Relaxed structures: Hf2ZrS6

Biaxial strain was applied to a sheet of Hf2ZrS6 in its plane. Positive strain is tensile. Only the atoms relaxed in the strained cells.

A sheet of Hf2ZrS6, -0.75% biaxial strain in its plane, relaxed in PBEsol (GPAW):
9
Lattice="3.5838 0 0 -1.7919 9.3039 0 0 0 15.9203" pbc="T T F"
S 1.792 1.05 6.498
S 0 4.132 6.502
S 1.792 7.222 6.497
Zr 0 0 7.96
Hf 1.792 3.106 7.964
Hf 0 6.198 7.957
S 0 2.081 9.424
S 1.792 5.172 9.419
S 0 8.254 9.423

A sheet of Hf2ZrS6, +0.75% biaxial strain in its plane, relaxed in PBEsol (GPAW):
9
Lattice="3.638 0 0 -1.819 9.4445 0 0 0 15.9203" pbc="T T F"
S 1.819 1.066 6.524
S 0 4.194 6.527
S 1.819 7.331 6.522
Zr 0 0 7.96
Hf 1.819 3.153 7.964
Hf 0 6.291 7.957
S 0 2.113 9.398
S 1.819 5.25 9.394
S 0 8.378 9.397

A sheet of Hf2ZrS6, +1.5% biaxial strain in its plane, relaxed in PBEsol (GPAW):
9
Lattice="3.665 0 0 -1.8325 9.5148 0 0 0 15.9203" pbc="T T F"
S 1.833 1.074 6.537
S 0 4.225 6.54
S 1.833 7.385 6.535
Zr 0 0 7.96
Hf 1.833 3.177 7.964
Hf 0 6.338 7.956
S 0 2.129 9.386
S 1.833 5.289 9.381
S 0 8.44 9.384
